Relaxed structures: Sr2Nb2O7

One point defect at a time was put into Sr2Nb2O7: O vacancy (2-fold site); Sr vacancy; Nb vacancy. The perfect cell has 33 atoms. Its lattice was held, and the atoms relaxed.

Sr2Nb2O7 (C2/m), relaxed in HSE06:
{"group": "C2/m", "cell": {"a": 6.946, "b": 10.258, "c": 5.614, "beta": 102.09}, "sites": [["Nb", "4i", 0.2475, 0, 0.3971], ["O", "2c", 0, 0, 0.5], ["O", "4i", 0.0724, 0.5, 0.3016], ["O", "8j", 0.2281, 0.1487, 0.2165], ["Sr", "4g", 0, 0.3125, 0]]}

Sr2Nb2O7 (C2/m), relaxed in r2SCAN+D3(BJ):
{"group": "C2/m", "cell": {"a": 6.973, "b": 10.208, "c": 5.584, "beta": 102.07}, "sites": [["Nb", "4i", 0.2482, 0, 0.3985], ["O", "2c", 0, 0, 0.5], ["O", "4i", 0.0709, 0.5, 0.2985], ["O", "8j", 0.2294, 0.1506, 0.2169], ["Sr", "4g", 0, 0.3116, 0]]}

A neutral O vacancy (2-fold site) in Sr2Nb2O7 (C2/m), 33-atom cell, relaxed in HSE06:
{"group": "C2/m", "cell": {"a": 14.388, "b": 10.258, "c": 7.964, "beta": 93.31}, "sites": [["Nb", "4i", 0.0359, 0.5, 0.6936], ["Nb", "4i", 0.0977, 0, 0.604], ["Nb", "4i", 0.2305, 0, 0.0583], ["O", "4i", 0.0564, 0, 0.8152], ["O", "4i", 0.0858, 0.5, 0.47], ["O", "4i", 0.1629, 0.5, 0.7939], ["O", "4i", 0.2282, 0.5, 0.1552], ["O", "8j", 0.0092, 0.3523, 0.2163], ["O", "8j", 0.1605, 0.1467, 0.5495], ["O", "8j", 0.1651, 0.1473, 0.1036], ["Sr", "4g", 0, 0.1827, 0], ["Sr", "8j", 0.1734, 0.3142, 0.3255]]}

A neutral O vacancy (2-fold site) in Sr2Nb2O7 (C2/m), 33-atom cell, relaxed in PBEsol:
{"group": "C2/m", "cell": {"a": 14.322, "b": 10.244, "c": 7.913, "beta": 93.72}, "sites": [["Nb", "4i", 0.0362, 0.5, 0.6947], ["Nb", "4i", 0.0989, 0, 0.6057], ["Nb", "4i", 0.2279, 0, 0.0539], ["O", "4i", 0.0601, 0, 0.8217], ["O", "4i", 0.0868, 0.5, 0.47], ["O", "4i", 0.1635, 0.5, 0.7985], ["O", "4i", 0.2299, 0.5, 0.1618], ["O", "8j", 0.0096, 0.3511, 0.2149], ["O", "8j", 0.1611, 0.1478, 0.5488], ["O", "8j", 0.1641, 0.1493, 0.104], ["Sr", "4g", 0, 0.1825, 0], ["Sr", "8j", 0.1729, 0.3147, 0.3262]]}

A neutral O vacancy (2-fold site) in Sr2Nb2O7 (C2/m), 33-atom cell, relaxed in r2SCAN:
{"group": "C2/m", "cell": {"a": 14.395, "b": 10.256, "c": 7.986, "beta": 92.78}, "sites": [["Nb", "4i", 0.0369, 0.5, 0.6933], ["Nb", "4i", 0.0977, 0, 0.605], ["Nb", "4i", 0.2299, 0, 0.0571], ["O", "4i", 0.0573, 0, 0.8183], ["O", "4i", 0.0865, 0.5, 0.4692], ["O", "4i", 0.1635, 0.5, 0.7948], ["O", "4i", 0.2282, 0.5, 0.1575], ["O", "8j", 0.0093, 0.3511, 0.2174], ["O", "8j", 0.1612, 0.1476, 0.5505], ["O", "8j", 0.1644, 0.1484, 0.1029], ["Sr", "4g", 0, 0.1835, 0], ["Sr", "8j", 0.1733, 0.3137, 0.326]]}

A neutral O vacancy (2-fold site) in Sr2Nb2O7 (C2/m), 33-atom cell, relaxed in r2SCAN+D3(BJ):
{"group": "C2/m", "cell": {"a": 14.349, "b": 10.208, "c": 7.97, "beta": 92.8}, "sites": [["Nb", "4i", 0.0373, 0.5, 0.6931], ["Nb", "4i", 0.0975, 0, 0.6055], ["Nb", "4i", 0.2296, 0, 0.0559], ["O", "4i", 0.0575, 0, 0.8195], ["O", "4i", 0.0868, 0.5, 0.469], ["O", "4i", 0.164, 0.5, 0.7949], ["O", "4i", 0.2281, 0.5, 0.1586], ["O", "8j", 0.0091, 0.3504, 0.218], ["O", "8j", 0.161, 0.1482, 0.5509], ["O", "8j", 0.1643, 0.1493, 0.1021], ["Sr", "4g", 0, 0.1839, 0], ["Sr", "8j", 0.1733, 0.3134, 0.3262]]}

A neutral Sr vacancy in Sr2Nb2O7 (C2/m), 33-atom cell, spin-polarized, relaxed in HSE06:
{"group": "C2", "cell": {"a": 14.388, "b": 10.258, "c": 7.964, "beta": 93.31}, "sites": [["Nb", "4c", 0.0674, 0.3164, 0.2185], ["Nb", "4c", 0.1193, 0.8423, 0.1232], ["Nb", "4c", 0.2087, 0.8477, 0.5053], ["O", "2a", 0, 0.8465, 0], ["O", "4c", 0.0012, 0.1718, 0.729], ["O", "4c", 0.0096, 0.4632, 0.2656], ["O", "4c", 0.0872, 0.84, 0.3539], ["O", "4c", 0.1035, 0.324, 0.0014], ["O", "4c", 0.1618, 0.6842, 0.6018], ["O", "4c", 0.1701, 0.6937, 0.0493], ["O", "4c", 0.1701, 0.999, 0.5922], ["O", "4c", 0.1766, 0.9853, 0.0484], ["O", "4c", 0.183, 0.3068, 0.3553], ["O", "4c", 0.2373, 0.3489, 0.6998], ["Sr", "2b", 0, 0.0174, 0.5], ["Sr", "4c", 0.1461, 0.5213, 0.8384], ["Sr", "4c", 0.1666, 0.1501, 0.8331]]}

A neutral Sr vacancy in Sr2Nb2O7 (C2/m), 33-atom cell, spin-polarized, relaxed in PBEsol:
{"group": "C2", "cell": {"a": 14.322, "b": 10.244, "c": 7.913, "beta": 93.72}, "sites": [["Nb", "4c", 0.0514, 0.3185, 0.1974], ["Nb", "4c", 0.1203, 0.843, 0.1259], ["Nb", "4c", 0.2135, 0.8398, 0.5175], ["O", "2a", 0, 0.8486, 0], ["O", "4c", 0.0015, 0.168, 0.7273], ["O", "4c", 0.0029, 0.4689, 0.2742], ["O", "4c", 0.088, 0.3279, 0.9702], ["O", "4c", 0.0895, 0.8392, 0.3557], ["O", "4c", 0.1637, 0.985, 0.6127], ["O", "4c", 0.1695, 0.3262, 0.3321], ["O", "4c", 0.1714, 0.694, 0.0463], ["O", "4c", 0.1777, 0.9908, 0.057], ["O", "4c", 0.1812, 0.6785, 0.5989], ["O", "4c", 0.2335, 0.3426, 0.6939], ["Sr", "2b", 0, 0.0089, 0.5], ["Sr", "4c", 0.1556, 0.5283, 0.8244], ["Sr", "4c", 0.1689, 0.1472, 0.8292]]}

A neutral Sr vacancy in Sr2Nb2O7 (C2/m), 33-atom cell, spin-polarized, relaxed in r2SCAN:
{"group": "C2", "cell": {"a": 14.395, "b": 10.256, "c": 7.986, "beta": 92.78}, "sites": [["Nb", "4c", 0.0653, 0.3165, 0.2135], ["Nb", "4c", 0.1189, 0.8424, 0.1247], ["Nb", "4c", 0.2105, 0.8466, 0.5084], ["O", "2a", 0, 0.8477, 0], ["O", "4c", 0.0016, 0.1697, 0.7303], ["O", "4c", 0.0095, 0.465, 0.2671], ["O", "4c", 0.0877, 0.8388, 0.3557], ["O", "4c", 0.1002, 0.325, 0.9937], ["O", "4c", 0.1622, 0.6836, 0.5995], ["O", "4c", 0.1696, 0.9996, 0.5924], ["O", "4c", 0.1709, 0.6937, 0.0494], ["O", "4c", 0.178, 0.987, 0.0533], ["O", "4c", 0.1824, 0.3077, 0.3469], ["O", "4c", 0.2347, 0.3471, 0.6972], ["Sr", "2b", 0, 0.0168, 0.5], ["Sr", "4c", 0.1468, 0.5232, 0.8355], ["Sr", "4c", 0.167, 0.1484, 0.8328]]}

A neutral Sr vacancy in Sr2Nb2O7 (C2/m), 33-atom cell, spin-polarized, relaxed in r2SCAN+D3(BJ):
{"group": "C2", "cell": {"a": 14.349, "b": 10.208, "c": 7.97, "beta": 92.8}, "sites": [["Nb", "4c", 0.0635, 0.3168, 0.2097], ["Nb", "4c", 0.1188, 0.8425, 0.1259], ["Nb", "4c", 0.2121, 0.8461, 0.5107], ["O", "2a", 0, 0.8485, 0], ["O", "4c", 0.0018, 0.1688, 0.7302], ["O", "4c", 0.0105, 0.4667, 0.2686], ["O", "4c", 0.0883, 0.8378, 0.357], ["O", "4c", 0.0975, 0.3257, 0.9882], ["O", "4c", 0.1611, 0.6828, 0.5973], ["O", "4c", 0.1702, 0.0002, 0.5922], ["O", "4c", 0.171, 0.6936, 0.0494], ["O", "4c", 0.1785, 0.9879, 0.0563], ["O", "4c", 0.1824, 0.307, 0.3399], ["O", "4c", 0.2329, 0.3466, 0.6946], ["Sr", "2b", 0, 0.016, 0.5], ["Sr", "4c", 0.1464, 0.5244, 0.8335], ["Sr", "4c", 0.1672, 0.1475, 0.8329]]}

A neutral Nb vacancy in Sr2Nb2O7 (C2/m), 33-atom cell, spin-polarized, relaxed in HSE06:
32
Lattice="-5.7875 0 -5.4711 -4.6321 -5.1291 5.504 -4.6321 5.1291 5.504" pbc="T T T"
O -6.543 0 -2.617
Nb -8.181 0 -2.031
O -3.339 0 -1.525
O -8.336 -1.561 -0.993
O -8.336 1.561 -0.993
Sr -6.818 -3.199 -0.046
Sr -6.818 3.199 -0.046
O -9.4 -4.537 0.844
O -9.4 4.537 0.844
O -5.596 -1.552 1.197
O -5.596 1.552 1.197
O -10.25 0 1.687
O -3.45 0 1.789
Nb -5.604 0 2.163
O -7.52 0 2.659
Nb -9.286 0 3.299
O -11.692 0 3.911
O -5.004 0 3.944
O -5.904 -3.591 4.341
O -9.364 -1.544 4.283
O -9.364 1.544 4.283
O -5.904 3.591 4.341
Sr -4.712 -1.848 5.461
Sr -4.712 1.848 5.461
Sr -8.072 -3.2 5.563
Sr -8.072 3.2 5.563
O -6.771 -1.528 6.752
O -6.771 1.528 6.752
O -11.227 0 7.106
Nb -6.849 0 7.75
O -8.621 0 8.371
Nb -10.544 0 8.828

A neutral Nb vacancy in Sr2Nb2O7 (C2/m), 33-atom cell, spin-polarized, relaxed in r2SCAN:
32
Lattice="-5.8286 0 -5.4589 -4.6593 -5.1279 5.4857 -4.6593 5.1279 5.4857" pbc="T T T"
O -6.574 0 -2.663
Nb -8.222 0 -2.049
O -3.345 0 -1.541
O -8.381 -1.565 -1.004
O -8.381 1.565 -1.004
Sr -6.874 -3.198 -0.036
Sr -6.874 3.198 -0.036
O -9.461 -4.527 0.744
O -9.461 4.527 0.744
O -5.628 -1.565 1.208
O -5.628 1.565 1.208
O -10.3 0 1.674
O -3.473 0 1.77
Nb -5.641 0 2.177
O -7.564 0 2.667
Nb -9.346 0 3.295
O -11.777 0 3.902
O -5.022 0 3.957
O -5.939 -3.582 4.349
O -9.438 -1.556 4.279
O -9.438 1.556 4.279
O -5.939 3.582 4.349
Sr -8.125 -3.199 5.545
Sr -4.718 -1.863 5.474
Sr -4.718 1.863 5.474
Sr -8.125 3.199 5.545
O -6.806 -1.537 6.729
O -6.806 1.537 6.729
O -11.319 0 7.073
Nb -6.91 0 7.732
O -8.695 0 8.334
Nb -10.631 0 8.809
